Relaxed structures: Y2Pt3PdGa2

In Y2Pt3PdGa2, every Ga atom was replaced by Zn, Cd or Sn. Each began in the structure of Y2Pt3PdGa2, and the atoms and the lattice relaxed within its symmetry.

Y2Pt3PdGa2 (P3m1), relaxed in N12 (VASP):
{"group": "P3m1", "cell": {"a": 4.345, "c": 8.966}, "sites": [["Ga", "1c", "2/3", "1/3", 0.2497], ["Ga", "1c", "2/3", "1/3", 0.7569], ["Pd", "1a", 0, 0, 0.6667], ["Pt", "1a", 0, 0, 0.3327], ["Pt", "1b", "1/3", "2/3", 0.1667], ["Pt", "1b", "1/3", "2/3", 0.8276], ["Y", "1a", 0, 0, 0.9999], ["Y", "1b", "1/3", "2/3", 0.4973]]}

Y2Pt3PdGa2 (P3m1), relaxed in r2SCAN+SOC (our DFT code):
{"group": "P3m1", "cell": {"a": 4.346, "c": 9.1}, "sites": [["Ga", "1c", "2/3", "1/3", 0.2497], ["Ga", "1c", "2/3", "1/3", 0.7572], ["Pd", "1a", 0, 0, 0.6664], ["Pt", "1a", 0, 0, 0.3336], ["Pt", "1b", "1/3", "2/3", 0.1668], ["Pt", "1b", "1/3", "2/3", 0.8272], ["Y", "1a", 0, 0, 0.9998], ["Y", "1b", "1/3", "2/3", 0.4966]]}

Y2Pt3PdGa2 (P3m1), relaxed in HSE06 (our DFT code):
{"group": "P3m1", "cell": {"a": 4.358, "c": 9.088}, "sites": [["Ga", "1c", "2/3", "1/3", 0.2499], ["Ga", "1c", "2/3", "1/3", 0.7572], ["Pd", "1a", 0, 0, 0.6671], ["Pt", "1a", 0, 0, 0.3329], ["Pt", "1b", "1/3", "2/3", 0.1664], ["Pt", "1b", "1/3", "2/3", 0.8274], ["Y", "1a", 0, 0, 0.0004], ["Y", "1b", "1/3", "2/3", 0.4961]]}

Y2Pt3PdZn2 (P3m1), relaxed in PBEsol (our DFT code):
{"group": "P3m1", "cell": {"a": 4.343, "c": 8.871}, "sites": [["Pd", "1a", 0, 0, 0.6666], ["Pt", "1a", 0, 0, 0.3344], ["Pt", "1b", "1/3", "2/3", 0.1656], ["Pt", "1b", "1/3", "2/3", 0.8293], ["Y", "1a", 0, 0, 0], ["Y", "1b", "1/3", "2/3", 0.4972], ["Zn", "1c", "2/3", "1/3", 0.2502], ["Zn", "1c", "2/3", "1/3", 0.7542]]}

Y2Pt3PdZn2 (P3m1), relaxed in N12 (VASP):
{"group": "P3m1", "cell": {"a": 4.362, "c": 8.869}, "sites": [["Pd", "1a", 0, 0, 0.6674], ["Pt", "1a", 0, 0, 0.3336], ["Pt", "1b", "1/3", "2/3", 0.1664], ["Pt", "1b", "1/3", "2/3", 0.8286], ["Y", "1a", 0, 0, 0.0005], ["Y", "1b", "1/3", "2/3", 0.497], ["Zn", "1c", "2/3", "1/3", 0.2499], ["Zn", "1c", "2/3", "1/3", 0.7541]]}

Y2Pt3PdZn2 (P3m1), relaxed in r2SCAN+SOC (our DFT code):
{"group": "P3m1", "cell": {"a": 4.361, "c": 8.983}, "sites": [["Pd", "1a", 0, 0, 0.6666], ["Pt", "1a", 0, 0, 0.3338], ["Pt", "1b", "1/3", "2/3", 0.1662], ["Pt", "1b", "1/3", "2/3", 0.8286], ["Y", "1a", 0, 0, 0.0003], ["Y", "1b", "1/3", "2/3", 0.4966], ["Zn", "1c", "2/3", "1/3", 0.2498], ["Zn", "1c", "2/3", "1/3", 0.7556]]}

Y2Pt3PdCd2 (P3m1), relaxed in PBEsol (our DFT code):
{"group": "P3m1", "cell": {"a": 4.549, "c": 8.718}, "sites": [["Cd", "1c", "2/3", "1/3", 0.2507], ["Cd", "1c", "2/3", "1/3", 0.7489], ["Pd", "1a", 0, 0, 0.6633], ["Pt", "1a", 0, 0, 0.3423], ["Pt", "1b", "1/3", "2/3", 0.1578], ["Pt", "1b", "1/3", "2/3", 0.8366], ["Y", "1a", 0, 0, 0.0014], ["Y", "1b", "1/3", "2/3", 0.4965]]}

Y2Pt3PdCd2 (P3m1), relaxed in N12 (VASP):
{"group": "P3m1", "cell": {"a": 4.585, "c": 8.685}, "sites": [["Cd", "1c", "2/3", "1/3", 0.2504], ["Cd", "1c", "2/3", "1/3", 0.7476], ["Pd", "1a", 0, 0, 0.6653], ["Pt", "1a", 0, 0, 0.3408], ["Pt", "1b", "1/3", "2/3", 0.1598], ["Pt", "1b", "1/3", "2/3", 0.8357], ["Y", "1a", 0, 0, 0.0014], ["Y", "1b", "1/3", "2/3", 0.4965]]}

Y2Pt3PdCd2 (P3m1), relaxed in r2SCAN+SOC (our DFT code):
{"group": "P3m1", "cell": {"a": 4.574, "c": 8.824}, "sites": [["Cd", "1c", "2/3", "1/3", 0.2505], ["Cd", "1c", "2/3", "1/3", 0.7496], ["Pd", "1a", 0, 0, 0.6625], ["Pt", "1a", 0, 0, 0.3429], ["Pt", "1b", "1/3", "2/3", 0.1567], ["Pt", "1b", "1/3", "2/3", 0.8376], ["Y", "1a", 0, 0, 0.0018], ["Y", "1b", "1/3", "2/3", 0.4959]]}

Y2Pt3PdSn2 (P3m1), relaxed in PBEsol (our DFT code):
{"group": "P3m1", "cell": {"a": 4.516, "c": 8.925}, "sites": [["Pd", "1a", 0, 0, 0.6632], ["Pt", "1a", 0, 0, 0.3396], ["Pt", "1b", "1/3", "2/3", 0.1597], ["Pt", "1b", "1/3", "2/3", 0.8349], ["Sn", "1c", "2/3", "1/3", 0.2505], ["Sn", "1c", "2/3", "1/3", 0.7521], ["Y", "1a", 0, 0, 0.0001], ["Y", "1b", "1/3", "2/3", 0.4973]]}

Y2Pt3PdSn2 (P3m1), relaxed in N12 (VASP):
{"group": "P3m1", "cell": {"a": 4.533, "c": 8.878}, "sites": [["Pd", "1a", 0, 0, 0.6638], ["Pt", "1a", 0, 0, 0.3372], ["Pt", "1b", "1/3", "2/3", 0.1616], ["Pt", "1b", "1/3", "2/3", 0.8334], ["Sn", "1c", "2/3", "1/3", 0.25], ["Sn", "1c", "2/3", "1/3", 0.7534], ["Y", "1a", 0, 0, 0.0002], ["Y", "1b", "1/3", "2/3", 0.4978]]}

Y2Pt3PdSn2 (P3m1), relaxed in r2SCAN+SOC (our DFT code):
{"group": "P3m1", "cell": {"a": 4.529, "c": 9.055}, "sites": [["Pd", "1a", 0, 0, 0.6632], ["Pt", "1a", 0, 0, 0.3391], ["Pt", "1b", "1/3", "2/3", 0.1598], ["Pt", "1b", "1/3", "2/3", 0.8342], ["Sn", "1c", "2/3", "1/3", 0.2505], ["Sn", "1c", "2/3", "1/3", 0.7537], ["Y", "1a", 0, 0, 0.0004], ["Y", "1b", "1/3", "2/3", 0.4965]]}

Y2Pt3PdSn2 (P3m1), relaxed in HSE06 (our DFT code):
{"group": "P3m1", "cell": {"a": 4.525, "c": 9.071}, "sites": [["Pd", "1a", 0, 0, 0.664], ["Pt", "1a", 0, 0, 0.3372], ["Pt", "1b", "1/3", "2/3", 0.1612], ["Pt", "1b", "1/3", "2/3", 0.8331], ["Sn", "1c", "2/3", "1/3", 0.251], ["Sn", "1c", "2/3", "1/3", 0.7543], ["Y", "1a", 0, 0, 0.9998], ["Y", "1b", "1/3", "2/3", 0.4968]]}

Y2Pt3PdSn2 (P3m1), held on the lattice of Y2Pt3PdGa2, relaxed in r2SCAN (our DFT code):
{"group": "P3m1", "cell": {"a": 4.349, "c": 9.111}, "sites": [["Pd", "1a", 0, 0, 0.6598], ["Pt", "1a", 0, 0, 0.3433], ["Pt", "1b", "1/3", "2/3", 0.1568], ["Pt", "1b", "1/3", "2/3", 0.8379], ["Sn", "1c", "2/3", "1/3", 0.2506], ["Sn", "1c", "2/3", "1/3", 0.751], ["Y", "1a", 0, 0, 0.9998], ["Y", "1b", "1/3", "2/3", 0.4981]]}

Y2Pt3PdSn2 (P3m1), held on the lattice of Y2Pt3PdGa2, relaxed in PBEsol (our DFT code):
{"group": "P3m1", "cell": {"a": 4.331, "c": 8.981}, "sites": [["Pd", "1a", 0, 0, 0.6598], ["Pt", "1a", 0, 0, 0.3432], ["Pt", "1b", "1/3", "2/3", 0.1568], ["Pt", "1b", "1/3", "2/3", 0.8385], ["Sn", "1c", "2/3", "1/3", 0.2508], ["Sn", "1c", "2/3", "1/3", 0.75], ["Y", "1a", 0, 0, 0.9996], ["Y", "1b", "1/3", "2/3", 0.4986]]}

Y2Pt3PdSn2 (P3m1), held on the lattice of Y2Pt3PdGa2, relaxed in N12 (VASP):
{"group": "P3m1", "cell": {"a": 4.345, "c": 8.966}, "sites": [["Pd", "1a", 0, 0, 0.6602], ["Pt", "1a", 0, 0, 0.3415], ["Pt", "1b", "1/3", "2/3", 0.158], ["Pt", "1b", "1/3", "2/3", 0.8375], ["Sn", "1c", "2/3", "1/3", 0.2504], ["Sn", "1c", "2/3", "1/3", 0.7511], ["Y", "1a", 0, 0, 0.9998], ["Y", "1b", "1/3", "2/3", 0.4988]]}

Y2Pt3PdSn2 (P3m1), held on the lattice of Y2Pt3PdGa2, relaxed in r2SCAN+SOC (our DFT code):
{"group": "P3m1", "cell": {"a": 4.346, "c": 9.1}, "sites": [["Pd", "1a", 0, 0, 0.6596], ["Pt", "1a", 0, 0, 0.3425], ["Pt", "1b", "1/3", "2/3", 0.1572], ["Pt", "1b", "1/3", "2/3", 0.8379], ["Sn", "1c", "2/3", "1/3", 0.2508], ["Sn", "1c", "2/3", "1/3", 0.7516], ["Y", "1a", 0, 0, 0.9998], ["Y", "1b", "1/3", "2/3", 0.4981]]}
